Trigonal WMoAgAl9 from first principles

WMoAgAl9 was built from WMoCuAl9 (P312; itself made from MoAl5 by substitution) by replacing Cu by Ag.

How was it computed?
Our DFT code relaxed the cell in r2SCAN, with our DFT code's soft PAW datasets, plane waves to 500 eV, Gaussian smearing of 0.1 eV. That geometry also served for the hybrid HSE06 (our DFT code). A copy was also relaxed with PBEsol (our DFT code).

Computing times, on virtual CPUs of a shared AMD EPYC server
Method | k-points | One run
r2SCAN (our DFT code) | 8×8×4 | 57 s on 1 CPU
PBEsol (our DFT code) | 8×8×4 | 32 s on 1 CPU
MS0 (VASP) | 8×8×4 | not given
r2SCAN+SOC (our DFT code) | 8×8×4 | 79 s on 2 CPUs
HSE06 (our DFT code) | 8×8×4 | 53 s on 6 CPUs
PBEsol+DMFT (w2dynamics) | 8×8×4 | not given
One run is the wall time to compute the 12-atom cell from scratch, at fixed geometry with those k-points, plus any analysis of its bands, orbitals and charges, which differs between methods. DMFT's k-points and times are for primitive cells, which can have fewer atoms, and one run covers its bands and all the iterations of its loop.

HSE06 tends to make a metal's bands too wide and its moments too large, so a GGA is often nearer to measurement. The density of states is a broadened average over interpolated bands, and can be 20% or more from the value at the Fermi level itself.

Where are the atoms?
The crystal is trigonal (P312). Its primitive cell in POSCAR format:
WMoAgAl9
1.0
4.9178 0 0
-2.4589 4.2589 0
0 0 8.7971
Al Ag Mo W
9 1 1 1
Direct
0.9999 0.6687 0.7513
0.3313 0.3312 0.7513
0.9999 0.3312 0.2487
0.3333 0.6667 0.5
0.6688 0.6687 0.2487
0.6688 0.0001 0.7513
0.3333 0.6667 0
0.6667 0.3333 0.5
0.3313 0.0001 0.2487
0 0 0
0.6667 0.3333 0
0 0 0.5

What is known of its stability?
At 0 K, r2SCAN finds an imaginary vibration in a supercell of 216 atoms, which may only come from too few k-points, though PBEsol finds no imaginary vibration in a supercell of 216 atoms.

What does the calculation predict?
Property | Method and value
Formation energy (eV/atom) | r2SCAN gives −0.102, PBEsol gives −0.102
Volume per atom (Å³) | r2SCAN gives 15.35, PBEsol gives 15.34
Bulk modulus (GPa) | PBEsol gives 130
Density of states within 0.4 eV of E_F (states/eV per atom) | r2SCAN gives 0.42, HSE06 gives 0.36, PBEsol gives 0.45
Shear modulus (GPa) | PBEsol gives 50

It has no band gap in r2SCAN, and the states at the Fermi level are mainly Mo d and Al p. It has none in HSE06 either. The machine-learned potential MACE-MPA-0 disagrees on the shear modulus, giving 70 GPa. Dynamical mean-field theory (PBEsol+DMFT in w2dynamics; U = 3.2 eV and J = 0.53 eV on Mo d) describes the paramagnet at 600 K. Such results depend on U and J. The paramagnet is a Fermi liquid. It has a mass enhancement of 1.1 and no large unscreened d moment.